Relaxed structures: Bi4Te3

In Bi4Te3, every Bi atom was replaced by As or La. Each began in the structure of Bi4Te3, and the atoms and the lattice relaxed within its symmetry.

Bi4Te3 (R-3m), relaxed in r2SCAN (our DFT code):
{"group": "R-3m", "cell": {"a": 4.468, "c": 43.708}, "sites": [["Bi", "6c", 0, 0, 0.1479], ["Bi", "6c", 0, 0, 0.2871], ["Te", "3a", 0, 0, 0], ["Te", "6c", 0, 0, 0.4182]]}

Bi4Te3 (R-3m), relaxed in HSE06 (our DFT code):
{"group": "R-3m", "cell": {"a": 4.446, "c": 43.208}, "sites": [["Bi", "6c", 0, 0, 0.1477], ["Bi", "6c", 0, 0, 0.2869], ["Te", "3a", 0, 0, 0], ["Te", "6c", 0, 0, 0.4187]]}

Bi4Te3 (R-3m), relaxed in HSE12s (our DFT code):
{"group": "R-3m", "cell": {"a": 4.446, "c": 43.121}, "sites": [["Bi", "6c", 0, 0, 0.1478], ["Bi", "6c", 0, 0, 0.2868], ["Te", "3a", 0, 0, 0], ["Te", "6c", 0, 0, 0.4187]]}

Bi4Te3 (R-3m), relaxed in LDA (CP2K):
{"group": "R-3m", "cell": {"a": 4.42, "c": 41.34}, "sites": [["Bi", "6c", 0, 0, 0.147], ["Bi", "6c", 0, 0, 0.2857], ["Te", "3a", 0, 0, 0], ["Te", "6c", 0, 0, 0.422]]}

As4Te3 (R-3m), relaxed in r2SCAN (our DFT code):
{"group": "R-3m", "cell": {"a": 3.992, "c": 40.579}, "sites": [["As", "6c", 0, 0, 0.1516], ["As", "6c", 0, 0, 0.2868], ["Te", "3a", 0, 0, 0], ["Te", "6c", 0, 0, 0.4195]]}

As4Te3 (R-3m), relaxed in HSE06 (our DFT code):
{"group": "R-3m", "cell": {"a": 3.968, "c": 40.072}, "sites": [["As", "6c", 0, 0, 0.1513], ["As", "6c", 0, 0, 0.2865], ["Te", "3a", 0, 0, 0], ["Te", "6c", 0, 0, 0.42]]}

As4Te3 (R-3m), relaxed in HSE12s (our DFT code):
{"group": "R-3m", "cell": {"a": 3.962, "c": 40.208}, "sites": [["As", "6c", 0, 0, 0.1514], ["As", "6c", 0, 0, 0.2867], ["Te", "3a", 0, 0, 0], ["Te", "6c", 0, 0, 0.4196]]}

As4Te3 (R-3m), relaxed in LDA (CP2K):
{"group": "R-3m", "cell": {"a": 3.987, "c": 37.596}, "sites": [["As", "6c", 0, 0, 0.1504], ["As", "6c", 0, 0, 0.2842], ["Te", "3a", 0, 0, 0], ["Te", "6c", 0, 0, 0.4255]]}

La4Te3 (R-3m), relaxed in r2SCAN (our DFT code):
{"group": "R-3m", "cell": {"a": 4.454, "c": 44.578}, "sites": [["La", "6c", 0, 0, 0.1317], ["La", "6c", 0, 0, 0.2886], ["Te", "3a", 0, 0, 0], ["Te", "6c", 0, 0, 0.4213]]}

La4Te3 (R-3m), relaxed in PBEsol (our DFT code):
{"group": "R-3m", "cell": {"a": 4.359, "c": 44.006}, "sites": [["La", "6c", 0, 0, 0.132], ["La", "6c", 0, 0, 0.2885], ["Te", "3a", 0, 0, 0], ["Te", "6c", 0, 0, 0.422]]}

La4Te3 (R-3m), relaxed in HSE06 (our DFT code):
{"group": "R-3m", "cell": {"a": 4.437, "c": 44.313}, "sites": [["La", "6c", 0, 0, 0.131], ["La", "6c", 0, 0, 0.2882], ["Te", "3a", 0, 0, 0], ["Te", "6c", 0, 0, 0.4213]]}

La4Te3 (R-3m), relaxed in HSE12s (our DFT code):
{"group": "R-3m", "cell": {"a": 4.444, "c": 44.397}, "sites": [["La", "6c", 0, 0, 0.1309], ["La", "6c", 0, 0, 0.2883], ["Te", "3a", 0, 0, 0], ["Te", "6c", 0, 0, 0.4212]]}

La4Te3 (R-3m), relaxed in LDA (CP2K):
{"group": "R-3m", "cell": {"a": 4.352, "c": 43.607}, "sites": [["La", "6c", 0, 0, 0.1325], ["La", "6c", 0, 0, 0.2882], ["Te", "3a", 0, 0, 0], ["Te", "6c", 0, 0, 0.4224]]}
